Relaxed structures: Zn2SSe

In Zn2SSe, every Zn atom was replaced by Mg, Cd or Hg. Each began in the structure of Zn2SSe, and the atoms and the lattice relaxed within its symmetry.

Zn2SSe (P3m1), relaxed in vdW-DF-C09 (SIESTA):
{"group": "P3m1", "cell": {"a": 3.924, "c": 25.757}, "sites": [["S", "1a", 0, 0, 0.2153], ["S", "1c", "2/3", "1/3", 0.0953], ["S", "1c", "2/3", "1/3", 0.5952], ["S", "1c", "2/3", "1/3", 0.8453], ["Se", "1a", 0, 0, 0.7194], ["Se", "1b", "1/3", "2/3", 0.4695], ["Se", "1b", "1/3", "2/3", 0.9696], ["Se", "1c", "2/3", "1/3", 0.3391], ["Zn", "1a", 0, 0, 0.1238], ["Zn", "1a", 0, 0, 0.6235], ["Zn", "1b", "1/3", "2/3", 0.374], ["Zn", "1b", "1/3", "2/3", 0.8737], ["Zn", "1c", "2/3", "1/3", 0.0044], ["Zn", "1c", "2/3", "1/3", 0.2434], ["Zn", "1c", "2/3", "1/3", 0.5043], ["Zn", "1c", "2/3", "1/3", 0.7543]]}

Mg2SSe (P3m1), relaxed in r2SCAN (VASP):
{"group": "P3m1", "cell": {"a": 4.104, "c": 26.692}, "sites": [["Mg", "1a", 0, 0, 0.124], ["Mg", "1a", 0, 0, 0.6236], ["Mg", "1b", "1/3", "2/3", 0.3734], ["Mg", "1b", "1/3", "2/3", 0.8737], ["Mg", "1c", "2/3", "1/3", 0.0039], ["Mg", "1c", "2/3", "1/3", 0.2427], ["Mg", "1c", "2/3", "1/3", 0.5037], ["Mg", "1c", "2/3", "1/3", 0.7538], ["S", "1a", 0, 0, 0.2155], ["S", "1c", "2/3", "1/3", 0.0958], ["S", "1c", "2/3", "1/3", 0.5955], ["S", "1c", "2/3", "1/3", 0.8456], ["Se", "1a", 0, 0, 0.7199], ["Se", "1b", "1/3", "2/3", 0.4697], ["Se", "1b", "1/3", "2/3", 0.97], ["Se", "1c", "2/3", "1/3", 0.3392]]}

Mg2SSe (P3m1), relaxed in PBEsol (VASP):
{"group": "P3m1", "cell": {"a": 4.103, "c": 26.655}, "sites": [["Mg", "1a", 0, 0, 0.1239], ["Mg", "1a", 0, 0, 0.6235], ["Mg", "1b", "1/3", "2/3", 0.3732], ["Mg", "1b", "1/3", "2/3", 0.8736], ["Mg", "1c", "2/3", "1/3", 0.0042], ["Mg", "1c", "2/3", "1/3", 0.2422], ["Mg", "1c", "2/3", "1/3", 0.5038], ["Mg", "1c", "2/3", "1/3", 0.754], ["S", "1a", 0, 0, 0.2154], ["S", "1c", "2/3", "1/3", 0.0961], ["S", "1c", "2/3", "1/3", 0.5958], ["S", "1c", "2/3", "1/3", 0.846], ["Se", "1a", 0, 0, 0.7199], ["Se", "1b", "1/3", "2/3", 0.4696], ["Se", "1b", "1/3", "2/3", 0.9701], ["Se", "1c", "2/3", "1/3", 0.3388]]}

Mg2SSe (P3m1), relaxed in vdW-DF-C09 (SIESTA):
{"group": "P3m1", "cell": {"a": 4.142, "c": 26.865}, "sites": [["Mg", "1a", 0, 0, 0.1238], ["Mg", "1a", 0, 0, 0.6236], ["Mg", "1b", "1/3", "2/3", 0.3732], ["Mg", "1b", "1/3", "2/3", 0.8737], ["Mg", "1c", "2/3", "1/3", 0.004], ["Mg", "1c", "2/3", "1/3", 0.2422], ["Mg", "1c", "2/3", "1/3", 0.5037], ["Mg", "1c", "2/3", "1/3", 0.7539], ["S", "1a", 0, 0, 0.2154], ["S", "1c", "2/3", "1/3", 0.0961], ["S", "1c", "2/3", "1/3", 0.5958], ["S", "1c", "2/3", "1/3", 0.846], ["Se", "1a", 0, 0, 0.72], ["Se", "1b", "1/3", "2/3", 0.4697], ["Se", "1b", "1/3", "2/3", 0.9701], ["Se", "1c", "2/3", "1/3", 0.3388]]}

Cd2SSe (P3m1), relaxed in r2SCAN (VASP):
{"group": "P3m1", "cell": {"a": 4.25, "c": 27.769}, "sites": [["Cd", "1a", 0, 0, 0.1238], ["Cd", "1a", 0, 0, 0.6236], ["Cd", "1b", "1/3", "2/3", 0.3738], ["Cd", "1b", "1/3", "2/3", 0.8737], ["Cd", "1c", "2/3", "1/3", 0.0039], ["Cd", "1c", "2/3", "1/3", 0.2436], ["Cd", "1c", "2/3", "1/3", 0.5037], ["Cd", "1c", "2/3", "1/3", 0.7538], ["S", "1a", 0, 0, 0.2157], ["S", "1c", "2/3", "1/3", 0.0956], ["S", "1c", "2/3", "1/3", 0.5955], ["S", "1c", "2/3", "1/3", 0.8456], ["Se", "1a", 0, 0, 0.7194], ["Se", "1b", "1/3", "2/3", 0.4694], ["Se", "1b", "1/3", "2/3", 0.9695], ["Se", "1c", "2/3", "1/3", 0.3393]]}

Cd2SSe (P3m1), relaxed in vdW-DF-C09 (SIESTA):
{"group": "P3m1", "cell": {"a": 4.24, "c": 27.722}, "sites": [["Cd", "1a", 0, 0, 0.1237], ["Cd", "1a", 0, 0, 0.6235], ["Cd", "1b", "1/3", "2/3", 0.3737], ["Cd", "1b", "1/3", "2/3", 0.8736], ["Cd", "1c", "2/3", "1/3", 0.0043], ["Cd", "1c", "2/3", "1/3", 0.2429], ["Cd", "1c", "2/3", "1/3", 0.5042], ["Cd", "1c", "2/3", "1/3", 0.7543], ["S", "1a", 0, 0, 0.2155], ["S", "1c", "2/3", "1/3", 0.0959], ["S", "1c", "2/3", "1/3", 0.5957], ["S", "1c", "2/3", "1/3", 0.8458], ["Se", "1a", 0, 0, 0.7194], ["Se", "1b", "1/3", "2/3", 0.4693], ["Se", "1b", "1/3", "2/3", 0.9695], ["Se", "1c", "2/3", "1/3", 0.3388]]}

Hg2SSe (P3m1), relaxed in r2SCAN (VASP):
{"group": "P3m1", "cell": {"a": 4.286, "c": 28.069}, "sites": [["Hg", "1a", 0, 0, 0.1235], ["Hg", "1a", 0, 0, 0.6237], ["Hg", "1b", "1/3", "2/3", 0.374], ["Hg", "1b", "1/3", "2/3", 0.8737], ["Hg", "1c", "2/3", "1/3", 0.004], ["Hg", "1c", "2/3", "1/3", 0.2435], ["Hg", "1c", "2/3", "1/3", 0.5041], ["Hg", "1c", "2/3", "1/3", 0.7541], ["S", "1a", 0, 0, 0.2157], ["S", "1c", "2/3", "1/3", 0.0955], ["S", "1c", "2/3", "1/3", 0.5954], ["S", "1c", "2/3", "1/3", 0.8455], ["Se", "1a", 0, 0, 0.7194], ["Se", "1b", "1/3", "2/3", 0.4692], ["Se", "1b", "1/3", "2/3", 0.9694], ["Se", "1c", "2/3", "1/3", 0.3393]]}

Hg2SSe (P3m1), relaxed in PBEsol (VASP):
{"group": "P3m1", "cell": {"a": 4.251, "c": 27.846}, "sites": [["Hg", "1a", 0, 0, 0.1234], ["Hg", "1a", 0, 0, 0.6236], ["Hg", "1b", "1/3", "2/3", 0.374], ["Hg", "1b", "1/3", "2/3", 0.8736], ["Hg", "1c", "2/3", "1/3", 0.0041], ["Hg", "1c", "2/3", "1/3", 0.2434], ["Hg", "1c", "2/3", "1/3", 0.5042], ["Hg", "1c", "2/3", "1/3", 0.7542], ["S", "1a", 0, 0, 0.2157], ["S", "1c", "2/3", "1/3", 0.0955], ["S", "1c", "2/3", "1/3", 0.5954], ["S", "1c", "2/3", "1/3", 0.8455], ["Se", "1a", 0, 0, 0.7193], ["Se", "1b", "1/3", "2/3", 0.4692], ["Se", "1b", "1/3", "2/3", 0.9694], ["Se", "1c", "2/3", "1/3", 0.3392]]}

Hg2SSe (P3m1), relaxed in vdW-DF-C09 (SIESTA):
{"group": "P3m1", "cell": {"a": 4.285, "c": 28.14}, "sites": [["Hg", "1a", 0, 0, 0.1233], ["Hg", "1a", 0, 0, 0.6234], ["Hg", "1b", "1/3", "2/3", 0.3739], ["Hg", "1b", "1/3", "2/3", 0.8732], ["Hg", "1c", "2/3", "1/3", 0.0048], ["Hg", "1c", "2/3", "1/3", 0.2424], ["Hg", "1c", "2/3", "1/3", 0.5051], ["Hg", "1c", "2/3", "1/3", 0.7551], ["S", "1a", 0, 0, 0.2152], ["S", "1c", "2/3", "1/3", 0.0958], ["S", "1c", "2/3", "1/3", 0.596], ["S", "1c", "2/3", "1/3", 0.846], ["Se", "1a", 0, 0, 0.7192], ["Se", "1b", "1/3", "2/3", 0.4691], ["Se", "1b", "1/3", "2/3", 0.9692], ["Se", "1c", "2/3", "1/3", 0.3383]]}
